Relaxed structures: Ta5Al

A uniaxial stress strained Ta5Al along [010]. Positive strain is tensile. Indices refer to the conventional cell of the ordered crystal (Cmmm). On the cubic axes of the simpler crystal in which Al and Ta aren't told apart, [010] is of the type <110>. The atoms and the rest of the lattice relaxed, so that the only stress is the imposed one.

Ta5Al (Cmmm), relaxed in PBEsol (VASP):
{"group": "Cmmm", "cell": {"a": 4.496, "b": 13.536, "c": 3.416}, "sites": [["Al", "2c", 0, 0.5, 0.5], ["Ta", "2a", 0, 0, 0], ["Ta", "4i", 0, 0.3303, 0], ["Ta", "4j", 0, 0.1615, 0.5]]}

Ta5Al (Cmmm), +0.75% uniaxial strain along [010], relaxed in r2SCAN (VASP):
{"group": "Cmmm", "cell": {"a": 4.518, "b": 13.728, "c": 3.43}, "sites": [["Al", "2c", 0, 0.5, 0.5], ["Ta", "2a", 0, 0, 0], ["Ta", "4i", 0, 0.3308, 0], ["Ta", "4j", 0, 0.1611, 0.5]]}

Ta5Al (Cmmm), +0.75% uniaxial strain along [010], relaxed in PBEsol (VASP):
{"group": "Cmmm", "cell": {"a": 4.493, "b": 13.638, "c": 3.4}, "sites": [["Al", "2c", 0, 0.5, 0.5], ["Ta", "2a", 0, 0, 0], ["Ta", "4i", 0, 0.3301, 0], ["Ta", "4j", 0, 0.1615, 0.5]]}

Ta5Al (Cmmm), +1.5% uniaxial strain along [010], relaxed in r2SCAN (VASP):
{"group": "Cmmm", "cell": {"a": 4.508, "b": 13.83, "c": 3.42}, "sites": [["Al", "2c", 0, 0.5, 0.5], ["Ta", "2a", 0, 0, 0], ["Ta", "4i", 0, 0.3308, 0], ["Ta", "4j", 0, 0.1609, 0.5]]}

Ta5Al (Cmmm), +1.5% uniaxial strain along [010], relaxed in PBEsol (VASP):
{"group": "Cmmm", "cell": {"a": 4.488, "b": 13.739, "c": 3.386}, "sites": [["Al", "2c", 0, 0.5, 0.5], ["Ta", "2a", 0, 0, 0], ["Ta", "4i", 0, 0.33, 0], ["Ta", "4j", 0, 0.1614, 0.5]]}

Ta5Al (Cmmm), +2.25% uniaxial strain along [010], relaxed in r2SCAN (VASP):
{"group": "Cmmm", "cell": {"a": 4.492, "b": 13.933, "c": 3.415}, "sites": [["Al", "2c", 0, 0.5, 0.5], ["Ta", "2a", 0, 0, 0], ["Ta", "4i", 0, 0.331, 0], ["Ta", "4j", 0, 0.1606, 0.5]]}

Ta5Al (Cmmm), +2.25% uniaxial strain along [010], relaxed in PBEsol (VASP):
{"group": "Cmmm", "cell": {"a": 4.48, "b": 13.841, "c": 3.376}, "sites": [["Al", "2c", 0, 0.5, 0.5], ["Ta", "2a", 0, 0, 0], ["Ta", "4i", 0, 0.33, 0], ["Ta", "4j", 0, 0.1612, 0.5]]}

Ta5Al (Cmmm), +2.25% uniaxial strain along [010], other dimensions held, relaxed in r2SCAN (VASP):
{"group": "Cmmm", "cell": {"a": 4.523, "b": 13.933, "c": 3.443}, "sites": [["Al", "2c", 0, 0.5, 0.5], ["Ta", "2a", 0, 0, 0], ["Ta", "4i", 0, 0.3307, 0], ["Ta", "4j", 0, 0.1608, 0.5]]}

Ta5Al (Cmmm), +2.25% uniaxial strain along [010], other dimensions held, relaxed in PBEsol (VASP):
{"group": "Cmmm", "cell": {"a": 4.496, "b": 13.841, "c": 3.416}, "sites": [["Al", "2c", 0, 0.5, 0.5], ["Ta", "2a", 0, 0, 0], ["Ta", "4i", 0, 0.3299, 0], ["Ta", "4j", 0, 0.1612, 0.5]]}
